Crystal record: Cs4AuLiAs2 (C2/m)

Cs4AuLiAs2 was derived from Cs4AuCuAs2 (C2/m) by replacing Cu by Li.

Method
Our DFT code relaxed the cell in r2SCAN, with our DFT code's soft PAW datasets, plane waves to 500 eV, Gaussian smearing of 0.02 eV. That geometry also served for G0W0@r2SCAN (VASP). A copy was also relaxed with PBEsol (our DFT code).

Computing times, on virtual CPUs of a shared AMD EPYC server
Method | k-points | One run
r2SCAN (our DFT code) | 4×4×4 | 69 s on 1 CPU
PBEsol (our DFT code) | 4×4×4 | 39 s on 1 CPU
HSE06 (our DFT code) | 3×3×3 | 71 s on 1 CPU
G0W0@r2SCAN (VASP) | 2×2×2 | not given
evGW@r2SCAN (VASP) | 2×2×2 | not given
One run is the wall time to compute the 8-atom cell from scratch, at fixed geometry with those k-points, plus any analysis of its bands, orbitals and charges, which differs between methods. Semilocal runs correct the energies, forces and stresses of HSE06 (our DFT code) for a coarse k-mesh, and a single run's time leaves them out.

The G0W0@r2SCAN gap is rough, as its basis and k-mesh aren't fully converged.

Structure
data_Cs4AuLiAs2
_symmetry_space_group_name_H-M 'C2/m'
_symmetry_Int_Tables_number 12
_cell_length_a 8.224
_cell_length_b 11.214
_cell_length_c 6.357
_cell_angle_alpha 90
_cell_angle_beta 90.16
_cell_angle_gamma 90
loop_
_atom_site_label
_atom_site_fract_x
_atom_site_fract_y
_atom_site_fract_z
Li1 0 0 0
As1 0.2355 0 0.7528
Cs1 0.3536 0.1685 0.2554
Au1 0 0 0.5

Properties
Band gap (eV): r2SCAN gives 1.34, G0W0@r2SCAN gives 1.93, PBEsol gives 0.97
Formation energy (eV/atom): r2SCAN gives −0.621, PBEsol gives −0.488
Volume per atom (Å³): r2SCAN gives 36.64, PBEsol gives 34.84
Mean static permittivity: r2SCAN gives 13.1
Bulk modulus (GPa): PBEsol gives 17
Mean electronic permittivity: r2SCAN gives 6.07

In r2SCAN the gap is nearly direct; the valence edge is mainly As p; the conduction edge is mainly Cs d and Cs s. evGW@r2SCAN tends to overestimate gaps. The self-consistent evGW@r2SCAN in the program VASP gives a band gap of 2.14 eV. Local-orbital PBEsol+D3(BJ) in the program SIESTA disagrees on the volume per atom, giving 31.78 Å³.

Stability
At 0 K, r2SCAN finds no imaginary vibration at the zone centre.